Zr3Sc5Pb8 (Cm)

Zr3Sc5Pb8 was built from ScSi (Pnma) by replacing Si by Pb, then replacing 37.5% of the Sc by Zr in an ordered pattern.

Method
r2SCAN: meta-GGA DFT (our DFT code), gave the structure
HSE06: hybrid DFT (our DFT code), at the r2SCAN geometry
PBEsol: plane-wave DFT (our DFT code), relaxed for itself

Computing times, on virtual CPUs of a shared AMD EPYC server
Method | k-points | One run
r2SCAN (our DFT code) | 5×5×4 | 2 min on 2 CPUs
r2SCAN (VASP) | 5×5×4 | not given
PBEsol (our DFT code) | 5×5×4 | 2.4 min on 1 CPU
MS-B86bl (VASP) | 5×5×4 | not given
SCAN (VASP) | 5×5×4 | not given
HSE06 (our DFT code) | 5×5×4 | 1.7 min on 12 CPUs
One run is the wall time to compute the 16-atom cell from scratch, at fixed geometry with those k-points, plus any analysis of its bands, orbitals and charges, which differs between methods.

HSE06 tends to make a metal's bands too wide and its moments too large, so a GGA is often nearer to measurement. The density of states is a broadened average over interpolated bands, and can be 20% or more from the value at the Fermi level itself.

Structure
data_Zr3Sc5Pb8
_symmetry_space_group_name_H-M 'Cm'
_symmetry_Int_Tables_number 8
_cell_length_a 11.812
_cell_length_b 8.705
_cell_length_c 7.768
_cell_angle_alpha 90
_cell_angle_beta 90.44
_cell_angle_gamma 90
loop_
_atom_site_label
_atom_site_fract_x
_atom_site_fract_y
_atom_site_fract_z
Pb1 0.2214 0.2518 0.9473
Pb2 0.5388 0 0.0523
Pb3 0.0407 0 0.0504
Pb4 0.4627 0 0.551
Pb5 0.9621 0 0.551
Pb6 0.2763 0.2499 0.4479
Sc1 0.4519 0.2491 0.8149
Zr1 0.8066 0 0.1872
Zr2 0.3046 0 0.1873
Sc2 0.6985 0 0.684
Zr3 0.1979 0 0.6881
Sc3 0.0444 0.2496 0.3143

Stability
At 0 K, the machine-learned potential PET-OMAD-S finds no imaginary vibration at the zone centre. Its r2SCAN energy of mixing from ScPb and ZrPb in the Pnma structure is −3 meV/atom.

Properties
Property | r2SCAN | HSE06 | PBEsol
Formation energy (eV/atom) | −0.356 | n/a | −0.292
Volume per atom (Å³) | 24.96 | n/a | 24.23
Density of states within 0.4 eV of E_F (states/eV per atom) | 0.55 | 0.44 | 0.61

It has no band gap in r2SCAN, and the states at the Fermi level are mainly Sc d and Zr d. It has none in HSE06 either.